Relaxed structures: NaAg2BiBr6

In NaAg2BiBr6, a fraction x of the Br atoms was replaced by Cl. Every composition used one cell of 10 atoms with 6 of these sites, and the atoms and the lattice relaxed.

NaAg2BiBr6 (R3), relaxed in LDA (SIESTA):
{"group": "R3", "cell": {"a": 7.172, "c": 18.732}, "sites": [["Ag", "3a", 0, 0, 0.193], ["Ag", "3a", 0, 0, 0.7055], ["Bi", "3a", 0, 0, 0.5082], ["Br", "9b", 0.0269, 0.3558, 0.7661], ["Br", "9b", 0.0424, 0.6998, 0.2721], ["Na", "3a", 0, 0, 0.9917]]}

NaAg2BiBr4Cl2 (P1), relaxed in PBEsol (our DFT code) (doubtful: the result may have an error that comes from the set-up or the analysis):
10
Lattice="3.5728 1.9794 6.4072 -3.5292 2.0828 6.3505 0.1105 -4.1258 6.3987" pbc="T T T"
Ag -0.042 0.15 5.595
Br -2.111 -0.213 7.597
Br 1.01 1.895 7.584
Cl 1.273 -1.887 7.784
Bi 0.081 -0.103 9.399
Cl -1.238 -2.058 10.784
Br 2.581 -0.144 10.848
Br -1.062 2.109 10.89
Na -3.255 -1.954 12.768
Ag 0.036 -0.124 15.45

NaAg2BiBr3Cl3 (P1), relaxed in PBEsol (our DFT code) (doubtful: the result may have an error that comes from the set-up or the analysis):
10
Lattice="3.455 2.1463 6.3183 -3.6771 2.0395 6.4746 -0.2035 -3.9532 6.3226" pbc="T T T"
Ag 0.048 -0.104 5.441
Br 0.942 -1.64 7.522
Br 0.794 2.119 7.683
Cl -2.4 0.035 7.853
Bi -0.233 0.162 9.402
Cl 2.19 -0.007 10.755
Cl -1.288 2.246 10.823
Br -1.56 -1.975 10.909
Na -0.297 4.078 12.744
Ag -0.33 0.315 15.428

NaAg2BiBr3Cl3 (P1), relaxed in LDA (SIESTA):
10
Lattice="3.5152 2.0127 6.0283 -3.6286 1.9641 6.1 -0.0999 -3.9898 6.0698" pbc="T T T"
Ag 0.045 -0.112 5.247
Br 1.122 -1.797 7.197
Br 0.862 1.979 7.184
Cl -2.192 -0.145 7.271
Bi -0.108 0.043 9.006
Cl -1.252 2.185 10.273
Br -1.525 -2.061 10.383
Cl 2.296 -0.169 10.361
Na -0.168 3.827 12.208
Ag -0.149 0.17 14.651

NaAg2BiBrCl5 (P1), relaxed in PBEsol (our DFT code) (doubtful: the result may have an error that comes from the set-up or the analysis):
10
Lattice="3.5125 2.1283 6.2568 -3.4263 2.0833 6.2246 0.0035 -3.9168 6.1486" pbc="T T T"
Ag 0.002 0.031 5.418
Na 3.434 2.035 6.218
Br 1.205 -1.641 7.365
Cl -2.045 0.038 7.484
Cl 1.002 2.034 7.535
Bi 0.042 0.177 9.199
Cl 2.419 0.06 10.545
Cl -1.041 2.321 10.536
Cl -1.254 -1.868 10.558
Ag 0.152 0.263 14.988

NaAg2BiCl6 (R3), relaxed in PBEsol (our DFT code):
{"group": "R3", "cell": {"a": 6.901, "c": 18.4}, "sites": [["Ag", "3a", 0, 0, 0.292], ["Ag", "3a", 0, 0, 0.8017], ["Bi", "3a", 0, 0, 0.4934], ["Cl", "9b", 0.0022, 0.3126, 0.8994], ["Cl", "9b", 0.0191, 0.7087, 0.4], ["Na", "3a", 0, 0, 0.0017]]}

NaAg2BiCl6 (R3), relaxed in LDA (SIESTA):
{"group": "R3", "cell": {"a": 6.916, "c": 17.378}, "sites": [["Ag", "3a", 0, 0, 0.2845], ["Ag", "3a", 0, 0, 0.7966], ["Bi", "3a", 0, 0, 0.4979], ["Cl", "9b", 0.0028, 0.3009, 0.902], ["Cl", "9b", 0.0207, 0.7113, 0.397], ["Na", "3a", 0, 0, 0.0109]]}
